Tetragonal In4Ga2P3As3 from first principles

The starting structure is that of In2PAs (P-4m2), with 1/3 of the In replaced by Ga in one ordered arrangement.

Method
The geometry is from r2SCAN (VASP, 520 eV cutoff) under symmetry constraints. Single-point runs followed with the hybrid HSE06 (VASP). Values from PBEsol (VASP) follow a separate relaxation.

Computing times, on virtual CPUs of a shared Intel Xeon server
Method | k-points | One run
r2SCAN (VASP) | 6×6×2 | 3.7 min on 4 CPUs
PBEsol (VASP) | 6×6×2 | 2.4 min on 2 CPUs
LAK (VASP) | 6×6×2 | 28 min on 2 CPUs
HSE06 (VASP) | 8×8×2 | 31 min on 16 CPUs
TPSSh (VASP) | 4×4×1 | 3.3 min on 16 CPUs
One run is the wall time to compute the 12-atom cell from scratch, at fixed geometry with those k-points, plus any analysis of its bands, orbitals and charges, which differs between methods. HSE06 (VASP) takes its exact exchange from every second k-point along each axis. Semilocal runs correct the energies, forces and stresses of TPSSh (VASP) for a coarse k-mesh, and a single run's time leaves them out.

The formation energy's elemental references include orthorhombic P. The hardness isn't simulated, but is estimated as 0.151 times the shear modulus, by Teter's empirical rule. In tests on known covalent crystals, that was typically within 20% of the measured hardness, and at times 50% off. It leaves out the hardening of real samples by alloying, dopants and other defects.

Structure
The crystal is tetragonal, P-4m2 (No. 115), with a = 4.134 Å, c = 17.643 Å. Its sites are P 1a (0, 0, 0), 2e (0, 0, 0.3502); Ga 2g (1/2, 0, 0.4222); As 2f (1/2, 1/2, 0.1749), 1c (1/2, 1/2, 1/2); In 2g (1/2, 0, 0.0847), 2g (0, 1/2, 0.2650).

Properties
Property | r2SCAN | HSE06 | PBEsol
Band gap (eV) | 0.69 | 1.08 | 0.22
Formation energy (eV/atom) | −0.387 | n/a | −0.225
Volume per atom (Å³) | 25.13 | n/a | 24.89
Bulk modulus (GPa) | 68 | n/a | 65
Vickers hardness estimate (GPa) | 5.5 | n/a | 5.0
Harmonic-mean electron mass (m_e) | 0.053 | n/a | n/a

In r2SCAN the gap is direct; the valence edge is mainly As p and P p; the conduction edge is mainly In s, P s and Ga s.

Stability
At 0 K, PBEsol finds no imaginary vibration at the zone centre.